CaGa2As2O7 (R32)

The starting structure is a calculated one from the Open Quantum Materials Database.

The geometry is from HSE06 (our DFT code, 420 eV cutoff) under symmetry constraints. Single-point runs followed with G0W0@r2SCAN (VASP). Values from r2SCAN (our DFT code) and the machine-learned potential MACE-MPA-0 follow a separate relaxation.

Computing times, on virtual CPUs of a shared AMD EPYC server
Method | k-points | One run
HSE06 (our DFT code) | 6×6×6 | 82 s on 6 CPUs
r2SCAN (our DFT code) | 6×6×6 | 80 s on 1 CPU
r2SCAN+rVV10 (our DFT code) | 6×6×6 | 47 s on 1 CPU
OFR2 (VASP) | 6×6×6 | not given
RS-DDH (our DFT code) | 3×3×3 | 67 s on 1 CPU
G0W0@r2SCAN (VASP) | 3×3×3 | not given
evGW0@r2SCAN (VASP) | 3×3×3 | not given
MACE-MPA-0 | n/a | under 1 s on 1 CPU
One run is the wall time to compute the 12-atom cell from scratch, at fixed geometry with those k-points, plus any analysis of its bands, orbitals and charges, which differs between methods. One run of RS-DDH (our DFT code) leaves out the run for its permittivity.

The G0W0@r2SCAN gap is rough, as its basis and k-mesh aren't fully converged.

The crystal is trigonal (R32). Its primitive cell in extended XYZ format, in Å:
12
Lattice="-5.186 0 0 2.593 -4.4912 0 2.593 1.4971 7.9105" pbc="T T T"
O 2.593 -1.497 3.955
O 1.937 -3.095 6.412
O -0.881 -1.266 6.412
O 1.537 -0.13 6.412
O 1.537 -2.864 1.499
O -3.249 0.101 1.499
O -0.881 -1.728 1.499
Ca 0 0 0
Ga -2.593 -1.497 2.187
Ga 2.593 -1.497 5.724
As 0 0 5.516
As 0 -2.994 2.394

Ca has 6 O at 2.45 Å; Ga has 4 O at 1.77 to 1.86 Å; As has 3 O at 1.78 Å.

At 0 K, HSE06 finds no imaginary vibration at the zone centre, though PBEsol in our DFT code finds a vibration that is very soft or unstable.

Property | HSE06 | G0W0@r2SCAN | r2SCAN | MACE-MPA-0
Band gap (eV) | 5.33 | 6.33 | 4.39 | n/a
Formation energy (eV/atom) | −1.890 | n/a | −1.987 | −1.968
Volume per atom (Å³) | 15.35 | n/a | 15.19 | 16.05
Harmonic-mean electron mass (m_e) | n/a | n/a | 1.521 | n/a
Highest TO phonon at Γ (cm⁻¹) | 954 | n/a | 951 | 879

In HSE06 the gap is indirect. The self-consistent evGW0@r2SCAN in the program VASP gives a band gap of 6.56 eV.